Tetragonal Li2HgPbTe4 from first principles

Li2HgPbTe4 was modelled from Cu2HgSnTe4 (I-42m) by replacing Sn by Pb, then replacing Cu by Li.

The DFT code relaxed the cell in r2SCAN, with the DFT code's soft PAW datasets, plane waves to 500 eV, Gaussian smearing of 0.1 eV. A copy was also relaxed with the hybrid HSE06 and PBEsol.

Computing times, on virtual CPUs of a shared AMD EPYC server
Method | k-points | One run
r2SCAN | 8×8×8 | 3.5 min on 1 CPU
PBEsol | 8×8×8 | 2.2 min on 1 CPU
r2SCAN+SOC | 8×8×8 | 2 min on 4 CPUs
HSE06 | 8×8×8 | 82 s on 16 CPUs
One run is the wall time to compute the 8-atom cell from scratch, at fixed geometry with those k-points, plus any analysis of its bands, orbitals and charges, which differs between methods.

Spin-orbit coupling is left out of the properties listed below, though the crystal holds Hg, Pb and Te.

The crystal is tetragonal (I-42m). Its primitive cell in JSON:
{"lattice_angstrom": [[-3.244, 3.244, 6.4178], [3.244, -3.244, 6.4178], [3.244, 3.244, -6.4178]], "species": ["Li", "Li", "Pb", "Te", "Te", "Te", "Te", "Hg"], "fractional": [[0.25, 0.75, 0.5], [0.75, 0.25, 0.5], [0.5, 0.5, 0.0], [0.1146, 0.6173, 0.0], [0.3827, 0.3827, 0.4973], [0.6173, 0.1146, 0.0], [0.8854, 0.8854, 0.5027], [0.0, 0.0, 0.0]]}

Li has 4 Te at 2.73 Å; Hg has 4 Te at 2.86 Å.

Property | Method and value
Band gap (eV) | r2SCAN gives 0.23, HSE06 gives 0.64, PBEsol gives 0.00
Formation energy (eV/atom) | r2SCAN gives −0.518, HSE06 gives −0.521, PBEsol gives −0.371
Volume per atom (Å³) | r2SCAN gives 33.77, HSE06 gives 33.52, PBEsol gives 32.57
Bulk modulus (GPa) | PBEsol gives 26
Harmonic-mean hole mass (m_e) | HSE06 gives 0.22
Shear modulus (GPa) | PBEsol gives 7

The r2SCAN gap is so narrow that the bands may be crossed or inverted.

At 0 K, r2SCAN finds no imaginary vibration at the zone centre.